Magnetic moments of Y3Mn8C6 (Fmmm)

The starting structure is that of Y3Os8B6 (Fmmm), with Os replaced by Mn, and B replaced by C.

Method
VASP relaxed the atoms and the lattice in PBE, with PBE PAW potentials (C, Mn_pv, Y_sv), a 520 eV cutoff, Gaussian smearing of 0.1 eV and 6×6×6 k-points along the computed cell's own vectors. The spins are collinear and spin–orbit coupling is left out, so no moment has an orbital part. An atom's moment is the part within a sphere round it, so the atoms' moments needn't add up to the cell's. In a test, such moments on V to Ni lay typically 0.2 to 0.4 μB from measured ordered moments. In a test, a search of spin orders like the one below ended with antiparallel spins for three in four known antiferromagnets, and with parallel ones for seven in eight ferromagnets.

Computing times, on virtual CPUs of a shared Intel Xeon server
Method | k-points | Work | Runs | Total CPU time
PBE (VASP) | 6×6×6 | 1 cell of 17 atoms, relaxed | 8 | 18 h
A total includes any relaxation, mostly from another method's geometry, and further runs for band edges, spin states, other properties or references, whose cells and meshes can differ.

The PBE formation energy is against the pure elements, each relaxed by the same method, and has no fitted corrections. In a test on known compounds, such values lay typically 0.05 eV per atom from measured enthalpies, and over 0.18 in one case of ten. It doesn't show whether the crystal is stable against other compounds.

Structure
The crystal is orthorhombic (Fmmm). Its 17-atom cell in extended XYZ format, in Å:
17
Lattice="5.043 0 0 -2.5215 -4.6597 0 -2.5215 0 -8.06" pbc="T T T"
C -2.522 -3.187 -5.237
C 2.522 -1.473 -2.823
C 0 -3.187 -2.823
C 0 -3.139 0
C 0 -1.473 -5.237
C 2.522 -1.521 0
Mn 2.522 0 -1.401
Mn -1.261 -2.33 -6.656
Mn 1.261 -2.33 -6.656
Mn -1.261 -2.33 -1.404
Mn 0 0 -6.659
Mn 1.261 -2.33 -4.03
Mn 1.261 -2.33 -1.404
Mn -1.261 -2.33 -4.03
Y 0 0 0
Y 2.522 0 -5.046
Y 0 0 -3.014

Spin moments in μB, in the same order of atoms:
PBE: 0.04 −0.04 −0.04 0.00 0.04 0.00 1.26 −1.64 −1.64 1.64 −1.26 0.00 1.64 0.00 0.00 0.12 −0.12

Results
Property | Method and value
Net spin moment of the 17-atom cell | PBE gives 0.00 μB
Formation energy | PBE gives −0.170 eV/atom
Volume | PBE gives 11.14 Å³ per atom

In PBE the state given has antiparallel spins that cancel, and no gap or one of under 0.1 eV. Its spins started with sizes of 4 μB on some of the Mn. The crystal was first relaxed from a start with parallel spins, and two other patterns of signs were then tried at that geometry. The lower lay 8 meV per atom of Mn below the first state, so it was relaxed in its turn and is the one given. The first had parallel spins, with a net moment of 7.74 μB for this cell. So small a difference leaves the true order open. The relaxation kept the symmetry of the atoms and their starting spins. Any distortions of under 0.02 Å were then averaged out.